Relaxed structures: HfTi5C4

In HfTi5C4, every Hf atom was replaced by Zr or Ta. Each began in the structure of HfTi5C4, and the atoms and the lattice relaxed within its symmetry.

HfTi5C4 (P3m1), unstable to distortion according to a learned potential, relaxed in r2SCAN+D3(BJ)-ATM:
{"group": "P3m1", "cell": {"a": 3.092, "c": 15.255}, "sites": [["C", "1a", 0, 0, 0.5879], ["C", "1a", 0, 0, 0.9101], ["C", "1c", "2/3", "1/3", 0.0776], ["C", "1c", "2/3", "1/3", 0.4187], ["Hf", "1a", 0, 0, 0.1582], ["Ti", "1a", 0, 0, 0.3502], ["Ti", "1b", "1/3", "2/3", 0.5031], ["Ti", "1b", "1/3", "2/3", 0.9957], ["Ti", "1c", "2/3", "1/3", 0.6562], ["Ti", "1c", "2/3", "1/3", 0.8422]]}

HfTi5C4 (P3m1), unstable to distortion according to a learned potential, relaxed in HSE12s:
{"group": "P3m1", "cell": {"a": 3.08, "c": 15.314}, "sites": [["C", "1a", 0, 0, 0.5874], ["C", "1a", 0, 0, 0.9104], ["C", "1c", "2/3", "1/3", 0.076], ["C", "1c", "2/3", "1/3", 0.4194], ["Hf", "1a", 0, 0, 0.1571], ["Ti", "1a", 0, 0, 0.3521], ["Ti", "1b", "1/3", "2/3", 0.5032], ["Ti", "1b", "1/3", "2/3", 0.996], ["Ti", "1c", "2/3", "1/3", 0.6546], ["Ti", "1c", "2/3", "1/3", 0.8439]]}

ZrTi5C4 (P3m1), unstable to distortion according to a learned potential, relaxed in PBEsol:
{"group": "P3m1", "cell": {"a": 3.085, "c": 15.237}, "sites": [["C", "1a", 0, 0, 0.588], ["C", "1a", 0, 0, 0.9096], ["C", "1c", "2/3", "1/3", 0.075], ["C", "1c", "2/3", "1/3", 0.4203], ["Ti", "1a", 0, 0, 0.3518], ["Ti", "1b", "1/3", "2/3", 0.5039], ["Ti", "1b", "1/3", "2/3", 0.9948], ["Ti", "1c", "2/3", "1/3", 0.6562], ["Ti", "1c", "2/3", "1/3", 0.842], ["Zr", "1a", 0, 0, 0.1584]]}

ZrTi5C4 (P3m1), unstable to distortion according to a learned potential, relaxed in r2SCAN+D3(BJ)-ATM:
{"group": "P3m1", "cell": {"a": 3.097, "c": 15.305}, "sites": [["C", "1a", 0, 0, 0.5884], ["C", "1a", 0, 0, 0.9091], ["C", "1c", "2/3", "1/3", 0.0752], ["C", "1c", "2/3", "1/3", 0.4199], ["Ti", "1a", 0, 0, 0.3515], ["Ti", "1b", "1/3", "2/3", 0.5039], ["Ti", "1b", "1/3", "2/3", 0.9951], ["Ti", "1c", "2/3", "1/3", 0.6564], ["Ti", "1c", "2/3", "1/3", 0.8419], ["Zr", "1a", 0, 0, 0.1587]]}

ZrTi5C4 (P3m1), unstable to distortion according to a learned potential, relaxed in HSE06:
{"group": "P3m1", "cell": {"a": 3.09, "c": 15.355}, "sites": [["C", "1a", 0, 0, 0.5878], ["C", "1a", 0, 0, 0.9096], ["C", "1c", "2/3", "1/3", 0.0747], ["C", "1c", "2/3", "1/3", 0.4202], ["Ti", "1a", 0, 0, 0.3527], ["Ti", "1b", "1/3", "2/3", 0.5038], ["Ti", "1b", "1/3", "2/3", 0.9955], ["Ti", "1c", "2/3", "1/3", 0.6549], ["Ti", "1c", "2/3", "1/3", 0.8433], ["Zr", "1a", 0, 0, 0.1574]]}

ZrTi5C4 (P3m1), unstable to distortion according to a learned potential, relaxed in HSE12s:
{"group": "P3m1", "cell": {"a": 3.084, "c": 15.353}, "sites": [["C", "1a", 0, 0, 0.5877], ["C", "1a", 0, 0, 0.9097], ["C", "1c", "2/3", "1/3", 0.0744], ["C", "1c", "2/3", "1/3", 0.4202], ["Ti", "1a", 0, 0, 0.353], ["Ti", "1b", "1/3", "2/3", 0.5038], ["Ti", "1b", "1/3", "2/3", 0.9957], ["Ti", "1c", "2/3", "1/3", 0.6546], ["Ti", "1c", "2/3", "1/3", 0.8436], ["Zr", "1a", 0, 0, 0.1573]]}

TaTi5C4 (P3m1), spin-polarized, unstable to distortion according to a learned potential, relaxed in r2SCAN:
{"group": "P3m1", "cell": {"a": 3.083, "c": 15.118}, "sites": [["C", "1a", 0, 0, 0.5854], ["C", "1a", 0, 0, 0.9129], ["C", "1c", "2/3", "1/3", 0.0838], ["C", "1c", "2/3", "1/3", 0.4141], ["Ta", "1a", 0, 0, 0.1614], ["Ti", "1a", 0, 0, 0.3435], ["Ti", "1b", "1/3", "2/3", 0.4999], ["Ti", "1b", "1/3", "2/3", 0], ["Ti", "1c", "2/3", "1/3", 0.6553], ["Ti", "1c", "2/3", "1/3", 0.8437]]}

TaTi5C4 (P3m1), spin-polarized, unstable to distortion according to a learned potential, relaxed in PBEsol:
{"group": "P3m1", "cell": {"a": 3.051, "c": 15.058}, "sites": [["C", "1a", 0, 0, 0.5859], ["C", "1a", 0, 0, 0.9122], ["C", "1c", "2/3", "1/3", 0.0821], ["C", "1c", "2/3", "1/3", 0.4157], ["Ta", "1a", 0, 0, 0.1604], ["Ti", "1a", 0, 0, 0.3454], ["Ti", "1b", "1/3", "2/3", 0.5009], ["Ti", "1b", "1/3", "2/3", 0.9987], ["Ti", "1c", "2/3", "1/3", 0.6561], ["Ti", "1c", "2/3", "1/3", 0.8425]]}

TaTi5C4 (P3m1), spin-polarized, unstable to distortion according to a learned potential, relaxed in r2SCAN+D3(BJ)-ATM:
{"group": "P3m1", "cell": {"a": 3.073, "c": 15.06}, "sites": [["C", "1a", 0, 0, 0.5858], ["C", "1a", 0, 0, 0.9126], ["C", "1c", "2/3", "1/3", 0.0835], ["C", "1c", "2/3", "1/3", 0.4142], ["Ta", "1a", 0, 0, 0.1617], ["Ti", "1a", 0, 0, 0.3434], ["Ti", "1b", "1/3", "2/3", 0.5002], ["Ti", "1b", "1/3", "2/3", 0.9996], ["Ti", "1c", "2/3", "1/3", 0.656], ["Ti", "1c", "2/3", "1/3", 0.8429]]}

TaTi5C4 (P3m1), spin-polarized, unstable to distortion according to a learned potential, relaxed in HSE06:
{"group": "P3m1", "cell": {"a": 3.066, "c": 15.079}, "sites": [["C", "1a", 0, 0, 0.585], ["C", "1a", 0, 0, 0.9131], ["C", "1c", "2/3", "1/3", 0.0829], ["C", "1c", "2/3", "1/3", 0.4142], ["Ta", "1a", 0, 0, 0.1615], ["Ti", "1a", 0, 0, 0.3438], ["Ti", "1b", "1/3", "2/3", 0.0007], ["Ti", "1b", "1/3", "2/3", 0.4999], ["Ti", "1c", "2/3", "1/3", 0.6546], ["Ti", "1c", "2/3", "1/3", 0.8445]]}

TaTi5C4 (P3m1), spin-polarized, unstable to distortion according to a learned potential, relaxed in HSE12s:
{"group": "P3m1", "cell": {"a": 3.061, "c": 15.065}, "sites": [["C", "1a", 0, 0, 0.5848], ["C", "1a", 0, 0, 0.9132], ["C", "1c", "2/3", "1/3", 0.0827], ["C", "1c", "2/3", "1/3", 0.4142], ["Ta", "1a", 0, 0, 0.1616], ["Ti", "1a", 0, 0, 0.3437], ["Ti", "1b", "1/3", "2/3", 0.001], ["Ti", "1b", "1/3", "2/3", 0.4997], ["Ti", "1c", "2/3", "1/3", 0.6543], ["Ti", "1c", "2/3", "1/3", 0.8449]]}
